Relaxed structures: CaH2

In CaH2, one Ca atom in 8 was replaced by Sc, Cu or Y. All runs used one cell of 24 atoms, in which the atoms and the lattice relaxed.

Sc substituting for Ca in CaH2 (Pnma), 1 in 8, spin-polarized, relaxed in r2SCAN (VASP):
24
Lattice="-5.797 3.5281 -0.0065 5.797 3.5281 0.0065 -0.0072 -3.5281 -6.674" pbc="T T T"
H 0.835 -0.874 -6.184
H 0.835 2.638 -6.184
Ca -1.423 -0.865 -5.941
Ca -1.423 2.629 -5.941
H -3.068 0.882 -5.551
H 2.775 0.882 -5.404
H -0.175 4.41 -4.546
H -0.255 0.882 -4.366
Ca 1.488 -0.893 -4.033
Ca 1.488 2.658 -4.033
H -2.013 -0.736 -3.739
H -2.013 2.501 -3.739
H 2.112 0.882 -2.856
H -3.595 0.882 -2.837
Sc -1.501 0.882 -2.591
Ca -1.487 4.41 -2.611
H 0.026 -0.698 -2.193
H 0.026 2.462 -2.193
H -2.681 2.554 -1.281
H 3.116 2.739 -1.275
Ca 1.347 0.882 -0.777
Ca 1.453 4.41 -0.716
H -0.944 0.882 -0.606
H -0.808 4.41 -0.495

Sc substituting for Ca in CaH2 (Pnma), 1 in 8, spin-polarized, relaxed in PBE (GPAW):
24
Lattice="-5.7969 3.5433 -0.0139 5.7969 3.5433 0.0139 -0.0157 -3.5433 -6.6789" pbc="T T T"
H 0.834 -0.877 -6.184
H 0.834 2.648 -6.184
Ca -1.43 -0.863 -5.956
Ca -1.43 2.634 -5.956
H -3.073 0.886 -5.56
H 2.773 0.886 -5.382
H -0.165 4.429 -4.55
H -0.267 0.886 -4.359
Ca 1.479 -0.888 -4.031
Ca 1.479 2.659 -4.031
H -2.019 -0.732 -3.744
H -2.019 2.504 -3.744
H -3.611 0.886 -2.842
H 2.106 0.886 -2.846
Sc -1.523 0.886 -2.584
Ca -1.492 4.429 -2.626
H 0.005 -0.684 -2.194
H 0.005 2.455 -2.194
H -2.664 2.534 -1.315
H 3.133 2.781 -1.302
Ca 1.344 0.886 -0.766
Ca 1.468 4.429 -0.691
H -0.947 0.886 -0.61
H -0.804 4.429 -0.508

Cu substituting for Ca in CaH2 (Pnma), 1 in 8, spin-polarized, relaxed in r2SCAN (VASP):
24
Lattice="-5.7184 3.5405 -0.0196 5.7184 3.5405 0.0196 -0.0229 -3.5405 -6.9681" pbc="T T T"
H 0.82 -0.908 -6.389
H 0.82 2.679 -6.389
Ca -1.422 -0.895 -6.273
Ca -1.422 2.665 -6.273
H 2.672 0.885 -5.617
H -2.929 0.885 -5.48
H -0.436 0.885 -4.632
H -0.212 4.426 -4.59
Ca 1.384 -0.889 -4.211
Ca 1.384 2.659 -4.211
Cu -1.954 0.885 -3.988
H -1.937 -0.732 -3.926
H -1.937 2.503 -3.926
H -3.292 0.885 -3.068
H 2.007 0.885 -3.045
Ca -1.462 4.426 -2.499
H -5.321 2.374 -2.183
H 0.398 2.937 -2.163
H -2.811 2.948 -1.068
H 2.907 2.363 -1.049
Ca 1.156 0.885 -0.935
Ca 1.612 4.426 -0.807
H -1.046 0.885 -0.524
H -0.692 4.426 -0.408

Cu substituting for Ca in CaH2 (Pnma), 1 in 8, spin-polarized, relaxed in PBE (GPAW):
24
Lattice="-5.7302 3.5594 -0.0257 5.7302 3.5594 0.0257 -0.0303 -3.5594 -6.9851" pbc="T T T"
H 0.814 -0.911 -6.4
H 0.814 2.691 -6.4
Ca -1.434 -0.9 -6.303
Ca -1.434 2.679 -6.303
H 2.673 0.89 -5.627
H -2.95 0.89 -5.512
H -0.427 0.89 -4.667
H -0.211 4.449 -4.591
Ca 1.374 -0.893 -4.212
Ca 1.374 2.673 -4.212
Cu -1.958 0.89 -4.008
H -1.936 -0.746 -3.942
H -1.936 2.525 -3.942
H -3.314 0.89 -3.079
H 2.005 0.89 -3.046
Ca -1.465 4.449 -2.508
H -5.335 2.382 -2.179
H 0.395 2.957 -2.153
H 2.909 2.377 -1.055
H -2.821 2.962 -1.08
Ca 1.167 0.89 -0.92
Ca 1.604 4.449 -0.796
H -1.037 0.89 -0.52
H -0.697 4.449 -0.415

Y substituting for Ca in CaH2 (Pnma), 1 in 8, relaxed in r2SCAN (VASP):
24
Lattice="-5.8492 3.5725 -0.0203 5.8492 3.5725 0.0203 -0.0229 -3.5725 -6.7566" pbc="T T T"
H 0.834 -0.892 -6.263
H 0.834 2.678 -6.263
Ca -1.442 -0.887 -6.02
Ca -1.442 2.673 -6.02
H -3.086 0.893 -5.583
H 2.764 0.893 -5.485
H -0.168 4.466 -4.594
H -0.231 0.893 -4.487
Ca 1.483 -0.886 -4.107
Ca 1.483 2.673 -4.107
H -2.072 2.61 -3.832
H 3.777 2.748 -3.811
H -3.749 0.893 -2.884
H 2.1 0.893 -2.871
Ca -1.506 4.466 -2.666
Y -1.537 0.893 -2.607
H 0.061 -0.784 -2.22
H 0.061 2.57 -2.22
H -2.703 2.553 -1.285
H 3.146 2.806 -1.265
Ca 1.42 0.893 -0.743
Ca 1.418 4.466 -0.693
H -0.861 0.893 -0.544
H -0.858 4.466 -0.507

Y substituting for Ca in CaH2 (Pnma), 1 in 8, relaxed in PBE (GPAW):
24
Lattice="-5.8569 3.5879 -0.0201 5.8569 3.5879 0.0201 -0.0228 -3.5879 -6.756" pbc="T T T"
H 0.839 -0.895 -6.261
H 0.839 2.689 -6.261
Ca -1.445 -0.891 -6.027
Ca -1.445 2.685 -6.027
H -3.086 0.897 -5.574
H 2.776 0.897 -5.473
H -0.161 4.485 -4.603
H -0.232 0.897 -4.486
Ca 1.485 -0.89 -4.099
Ca 1.485 2.684 -4.099
H -2.073 2.619 -3.832
H 3.784 2.763 -3.812
H -3.752 0.897 -2.884
H 2.101 0.897 -2.867
Ca -1.507 4.485 -2.677
Y -1.542 0.897 -2.608
H 0.049 -0.785 -2.214
H 0.049 2.579 -2.214
H -2.706 2.55 -1.299
H 3.151 2.831 -1.279
Ca 1.421 0.897 -0.736
Ca 1.421 4.485 -0.688
H -0.863 0.897 -0.546
H -0.863 4.485 -0.509
